Relaxed structures: CaZrN2

Biaxial strain was applied to CaZrN2 in the (0001) plane. Positive strain is tensile. Indices refer to the conventional cell of the ordered crystal (R-3m). The atoms and the rest of the lattice relaxed, so that the only stress is the imposed one.

CaZrN2 (R-3m), -0.5% biaxial strain in the (0001) plane, relaxed in r2SCAN (VASP):
{"group": "R-3m", "cell": {"a": 3.297, "c": 16.857}, "sites": [["Ca", "3a", 0, 0, 0], ["N", "6c", 0, 0, 0.2382], ["Zr", "3b", 0, 0, 0.5]]}

CaZrN2 (R-3m), -0.5% biaxial strain in the (0001) plane, relaxed in PBEsol (Quantum ESPRESSO):
{"group": "R-3m", "cell": {"a": 3.27, "c": 16.701}, "sites": [["Ca", "3a", 0, 0, 0], ["N", "6c", 0, 0, 0.2387], ["Zr", "3b", 0, 0, 0.5]]}

CaZrN2 (R-3m), -0.5% biaxial strain in the (0001) plane, relaxed in AM05 (VASP):
{"group": "R-3m", "cell": {"a": 3.272, "c": 16.737}, "sites": [["Ca", "3a", 0, 0, 0], ["N", "6c", 0, 0, 0.2384], ["Zr", "3b", 0, 0, 0.5]]}

CaZrN2 (R-3m), +0.5% biaxial strain in the (0001) plane, relaxed in r2SCAN (VASP):
{"group": "R-3m", "cell": {"a": 3.33, "c": 16.787}, "sites": [["Ca", "3a", 0, 0, 0], ["N", "6c", 0, 0, 0.238], ["Zr", "3b", 0, 0, 0.5]]}

CaZrN2 (R-3m), +0.5% biaxial strain in the (0001) plane, relaxed in PBEsol (Quantum ESPRESSO):
{"group": "R-3m", "cell": {"a": 3.302, "c": 16.627}, "sites": [["Ca", "3a", 0, 0, 0], ["N", "6c", 0, 0, 0.2385], ["Zr", "3b", 0, 0, 0.5]]}

CaZrN2 (R-3m), +0.5% biaxial strain in the (0001) plane, relaxed in AM05 (VASP):
{"group": "R-3m", "cell": {"a": 3.305, "c": 16.665}, "sites": [["Ca", "3a", 0, 0, 0], ["N", "6c", 0, 0, 0.2382], ["Zr", "3b", 0, 0, 0.5]]}

CaZrN2 (R-3m), +1% biaxial strain in the (0001) plane, relaxed in r2SCAN (VASP):
{"group": "R-3m", "cell": {"a": 3.347, "c": 16.752}, "sites": [["Ca", "3a", 0, 0, 0], ["N", "6c", 0, 0, 0.2379], ["Zr", "3b", 0, 0, 0.5]]}

CaZrN2 (R-3m), +1% biaxial strain in the (0001) plane, relaxed in PBEsol (Quantum ESPRESSO):
{"group": "R-3m", "cell": {"a": 3.319, "c": 16.59}, "sites": [["Ca", "3a", 0, 0, 0], ["N", "6c", 0, 0, 0.2384], ["Zr", "3b", 0, 0, 0.5]]}

CaZrN2 (R-3m), +1% biaxial strain in the (0001) plane, relaxed in AM05 (VASP):
{"group": "R-3m", "cell": {"a": 3.321, "c": 16.629}, "sites": [["Ca", "3a", 0, 0, 0], ["N", "6c", 0, 0, 0.2381], ["Zr", "3b", 0, 0, 0.5]]}

CaZrN2 (R-3m), +1% biaxial strain in the (0001) plane, other dimensions held, relaxed in r2SCAN (VASP):
{"group": "R-3m", "cell": {"a": 3.347, "c": 16.822}, "sites": [["Ca", "3a", 0, 0, 0], ["N", "6c", 0, 0, 0.2378], ["Zr", "3b", 0, 0, 0.5]]}

CaZrN2 (R-3m), +1% biaxial strain in the (0001) plane, other dimensions held, relaxed in PBEsol (Quantum ESPRESSO):
{"group": "R-3m", "cell": {"a": 3.319, "c": 16.664}, "sites": [["Ca", "3a", 0, 0, 0], ["N", "6c", 0, 0, 0.2383], ["Zr", "3b", 0, 0, 0.5]]}

CaZrN2 (R-3m), +1% biaxial strain in the (0001) plane, other dimensions held, relaxed in AM05 (VASP):
{"group": "R-3m", "cell": {"a": 3.321, "c": 16.7}, "sites": [["Ca", "3a", 0, 0, 0], ["N", "6c", 0, 0, 0.238], ["Zr", "3b", 0, 0, 0.5]]}
